Crystal record: Ru5Pt3 (P-6m2)

The starting structure is that of Ru (P6_3/mmc), with 3/8 of the Ru replaced by Pt in one ordered arrangement.

VASP relaxed the cell in r2SCAN, with PBE PAW potentials (Ru_pv, Pt), a 450 eV cutoff, Gaussian smearing of 0.1 eV. A copy was also relaxed with PBEsol (VASP) and the machine-learned potential MACE-MPA-0.

Computing times, on virtual CPUs of a shared Intel Xeon server
Method | k-points | One run
r2SCAN (VASP) | 16×16×2 | not given
r2SCAN (GPAW) | 16×16×2 | 2.7 min on 8 CPUs
PBEsol (VASP) | 16×16×2 | not given
MACE-MPA-0 | n/a | under 1 s on 1 CPU
One run is the wall time to compute the 8-atom cell from scratch, at fixed geometry with those k-points, plus any analysis of its bands, orbitals and charges, which differs between methods.

The density of states is a broadened average over interpolated bands, and can be 20% or more from the value at the Fermi level itself.

The crystal is hexagonal (P-6m2). Its primitive cell in POSCAR format:
Ru5Pt3
1.0
1.3628 -2.3605 0
1.3628 2.3605 0
0 0 17.7371
Ru Pt
5 3
Direct
0.3333 0.6667 0.7628
0.6667 0.3333 0.8792
0.3333 0.6667 0
0.6667 0.3333 0.1208
0.3333 0.6667 0.2372
0.6667 0.3333 0.3641
0.3333 0.6667 0.5
0.6667 0.3333 0.6359

Formation energy (eV/atom): r2SCAN gives 0.010, PBEsol gives 0.010, MACE-MPA-0 gives 0.012
Volume per atom (Å³): r2SCAN gives 14.27, PBEsol gives 13.99, MACE-MPA-0 gives 14.56
Bulk modulus (GPa): PBEsol gives 319
Density of states at E_F (states/eV per atom): r2SCAN gives 1.08, PBEsol gives 1.10
Shear modulus (GPa): PBEsol gives 105
Debye temperature from elasticity (K): PBEsol gives 355

It has no band gap in r2SCAN, and the states at the Fermi level are mainly Ru d and Pt d.

At 0 K, MACE-MPA-0 finds a vibration that is very soft or unstable.